Relaxed structures: Hf4CrCN4

In Hf4CrCN4, every Cr atom was replaced by Al, V, Mo or W. Each began in the structure of Hf4CrCN4, and the atoms and the lattice relaxed within its symmetry.

Hf4CrCN4 (I4mm), spin-polarized, relaxed in r2SCAN (VASP):
{"group": "I4mm", "cell": {"a": 3.19, "c": 22.338}, "sites": [["C", "2a", 0, 0, 0.5014], ["Cr", "2a", 0, 0, 0.2004], ["Hf", "2a", 0, 0, 0.0005], ["Hf", "2a", 0, 0, 0.4005], ["Hf", "2a", 0, 0, 0.6038], ["Hf", "2a", 0, 0, 0.7943], ["N", "2a", 0, 0, 0.1053], ["N", "2a", 0, 0, 0.2964], ["N", "2a", 0, 0, 0.7004], ["N", "2a", 0, 0, 0.8969]]}

Hf4CrCN4 (I4mm), spin-polarized, relaxed in MS0 (VASP):
{"group": "I4mm", "cell": {"a": 3.173, "c": 22.306}, "sites": [["C", "2a", 0, 0, 0.5014], ["Cr", "2a", 0, 0, 0.2004], ["Hf", "2a", 0, 0, 0.0003], ["Hf", "2a", 0, 0, 0.4008], ["Hf", "2a", 0, 0, 0.6029], ["Hf", "2a", 0, 0, 0.7951], ["N", "2a", 0, 0, 0.1058], ["N", "2a", 0, 0, 0.2959], ["N", "2a", 0, 0, 0.7004], ["N", "2a", 0, 0, 0.897]]}

Hf4AlCN4 (I4mm), relaxed in PBEsol (VASP):
{"group": "I4mm", "cell": {"a": 3.164, "c": 22.163}, "sites": [["Al", "2a", 0, 0, 0.1998], ["C", "2a", 0, 0, 0.5012], ["Hf", "2a", 0, 0, 0.4003], ["Hf", "2a", 0, 0, 0.6013], ["Hf", "2a", 0, 0, 0.7981], ["Hf", "2a", 0, 0, 0.9997], ["N", "2a", 0, 0, 0.1095], ["N", "2a", 0, 0, 0.2911], ["N", "2a", 0, 0, 0.7007], ["N", "2a", 0, 0, 0.8982]]}

Hf4AlCN4 (I4mm), relaxed in MS0 (VASP):
{"group": "I4mm", "cell": {"a": 3.171, "c": 22.188}, "sites": [["Al", "2a", 0, 0, 0.1997], ["C", "2a", 0, 0, 0.5018], ["Hf", "2a", 0, 0, 0.4012], ["Hf", "2a", 0, 0, 0.6011], ["Hf", "2a", 0, 0, 0.798], ["Hf", "2a", 0, 0, 0.9992], ["N", "2a", 0, 0, 0.1104], ["N", "2a", 0, 0, 0.2903], ["N", "2a", 0, 0, 0.7008], ["N", "2a", 0, 0, 0.8976]]}

Hf4VCN4 (I4mm), spin-polarized, relaxed in PBEsol (VASP):
{"group": "I4mm", "cell": {"a": 3.156, "c": 22.285}, "sites": [["C", "2a", 0, 0, 0.5009], ["Hf", "2a", 0, 0, 0.0011], ["Hf", "2a", 0, 0, 0.3995], ["Hf", "2a", 0, 0, 0.6043], ["Hf", "2a", 0, 0, 0.7945], ["N", "2a", 0, 0, 0.104], ["N", "2a", 0, 0, 0.2974], ["N", "2a", 0, 0, 0.7001], ["N", "2a", 0, 0, 0.8979], ["V", "2a", 0, 0, 0.2004]]}

Hf4MoCN4 (I4mm), unstable to distortion according to a learned potential, relaxed in PBEsol (VASP):
{"group": "I4mm", "cell": {"a": 3.16, "c": 22.5}, "sites": [["C", "2a", 0, 0, 0.5008], ["Hf", "2a", 0, 0, 0.0004], ["Hf", "2a", 0, 0, 0.4003], ["Hf", "2a", 0, 0, 0.6024], ["Hf", "2a", 0, 0, 0.7945], ["Mo", "2a", 0, 0, 0.2019], ["N", "2a", 0, 0, 0.1021], ["N", "2a", 0, 0, 0.301], ["N", "2a", 0, 0, 0.6991], ["N", "2a", 0, 0, 0.8975]]}

Hf4MoCN4 (I4mm), unstable to distortion according to a learned potential, relaxed in MS0 (VASP):
{"group": "I4mm", "cell": {"a": 3.167, "c": 22.648}, "sites": [["C", "2a", 0, 0, 0.501], ["Hf", "2a", 0, 0, 0.0005], ["Hf", "2a", 0, 0, 0.4009], ["Hf", "2a", 0, 0, 0.6023], ["Hf", "2a", 0, 0, 0.7931], ["Mo", "2a", 0, 0, 0.2025], ["N", "2a", 0, 0, 0.1018], ["N", "2a", 0, 0, 0.3023], ["N", "2a", 0, 0, 0.6984], ["N", "2a", 0, 0, 0.8973]]}

Hf4WCN4 (I4mm), unstable to distortion according to a learned potential, relaxed in PBEsol (VASP):
{"group": "I4mm", "cell": {"a": 3.158, "c": 22.509}, "sites": [["C", "2a", 0, 0, 0.5005], ["Hf", "2a", 0, 0, 0.0003], ["Hf", "2a", 0, 0, 0.4005], ["Hf", "2a", 0, 0, 0.6012], ["Hf", "2a", 0, 0, 0.795], ["N", "2a", 0, 0, 0.103], ["N", "2a", 0, 0, 0.301], ["N", "2a", 0, 0, 0.6984], ["N", "2a", 0, 0, 0.8974], ["W", "2a", 0, 0, 0.2027]]}

Hf4WCN4 (I4mm), unstable to distortion according to a learned potential, relaxed in MS0 (VASP):
{"group": "I4mm", "cell": {"a": 3.161, "c": 22.653}, "sites": [["C", "2a", 0, 0, 0.5006], ["Hf", "2a", 0, 0, 0.0002], ["Hf", "2a", 0, 0, 0.4011], ["Hf", "2a", 0, 0, 0.6007], ["Hf", "2a", 0, 0, 0.7935], ["N", "2a", 0, 0, 0.1035], ["N", "2a", 0, 0, 0.3022], ["N", "2a", 0, 0, 0.6972], ["N", "2a", 0, 0, 0.897], ["W", "2a", 0, 0, 0.2041]]}

Hf4AlCN4 (I4mm), held on the lattice of Hf4CrCN4, relaxed in r2SCAN (VASP):
{"group": "I4mm", "cell": {"a": 3.19, "c": 22.338}, "sites": [["Al", "2a", 0, 0, 0.1997], ["C", "2a", 0, 0, 0.5019], ["Hf", "2a", 0, 0, 0.4013], ["Hf", "2a", 0, 0, 0.6013], ["Hf", "2a", 0, 0, 0.7976], ["Hf", "2a", 0, 0, 0.9993], ["N", "2a", 0, 0, 0.1106], ["N", "2a", 0, 0, 0.2903], ["N", "2a", 0, 0, 0.7008], ["N", "2a", 0, 0, 0.8972]]}

Hf4AlCN4 (I4mm), held on the lattice of Hf4CrCN4, relaxed in PBEsol (VASP):
{"group": "I4mm", "cell": {"a": 3.166, "c": 22.191}, "sites": [["Al", "2a", 0, 0, 0.1998], ["C", "2a", 0, 0, 0.5013], ["Hf", "2a", 0, 0, 0.4004], ["Hf", "2a", 0, 0, 0.6013], ["Hf", "2a", 0, 0, 0.7981], ["Hf", "2a", 0, 0, 0.9997], ["N", "2a", 0, 0, 0.1095], ["N", "2a", 0, 0, 0.2911], ["N", "2a", 0, 0, 0.7007], ["N", "2a", 0, 0, 0.8982]]}

Hf4AlCN4 (I4mm), held on the lattice of Hf4CrCN4, relaxed in MS0 (VASP):
{"group": "I4mm", "cell": {"a": 3.173, "c": 22.307}, "sites": [["Al", "2a", 0, 0, 0.1997], ["C", "2a", 0, 0, 0.5018], ["Hf", "2a", 0, 0, 0.4014], ["Hf", "2a", 0, 0, 0.601], ["Hf", "2a", 0, 0, 0.7979], ["Hf", "2a", 0, 0, 0.9991], ["N", "2a", 0, 0, 0.1105], ["N", "2a", 0, 0, 0.2904], ["N", "2a", 0, 0, 0.7008], ["N", "2a", 0, 0, 0.8975]]}
